Relaxed structures: YLuV2O8

Films of YLuV2O8 with (100) faces were cut to different thicknesses. Each has the bulk's composition, and bare surfaces. The in-plane lattice was held at the bulk's, and all atoms relaxed.

The (100) surface of YLuV2O8 (I-4m2), 3.6 Å film, relaxed in PBE (VASP):
12
Lattice="7.1199 0 0 0 6.2768 0 0 0 15.6744" pbc="T T F"
O 0 0.378 6.579
O 3.56 1.157 6.567
V 3.56 0.021 7.837
V 0 1.543 7.837
O 1.298 2.731 7.837
O 5.821 2.731 7.837
Y 3.56 3.015 7.837
Lu 0 4.882 7.837
O 2.234 5.126 7.837
O 4.885 5.126 7.837
O 0 0.378 9.096
O 3.56 1.157 9.107

The (100) surface of YLuV2O8 (I-4m2), 7.1 Å film, relaxed in PBE (VASP):
24
Lattice="7.1199 0 0 0 6.2768 0 0 0 19.2343" pbc="T T F"
O 0 0.349 6.534
O 3.56 1.16 6.602
V 0 1.55 7.702
O 1.303 2.716 7.653
O 5.817 2.716 7.653
V 3.56 0.011 7.81
O 2.23 5.156 7.755
O 4.89 5.156 7.755
Y 3.56 3.12 7.948
Lu 0 4.737 7.92
O 0 0.484 9.104
O 3.56 1.091 9.205
O 0 4.229 10.029
O 3.56 3.623 10.13
Lu 3.56 1.599 11.314
Y 0 6.259 11.286
V 0 3.149 11.424
O 1.33 2.018 11.479
O 5.79 2.018 11.479
V 3.56 4.688 11.533
O 2.257 5.854 11.581
O 4.863 5.854 11.581
O 0 4.298 12.633
O 3.56 3.487 12.701
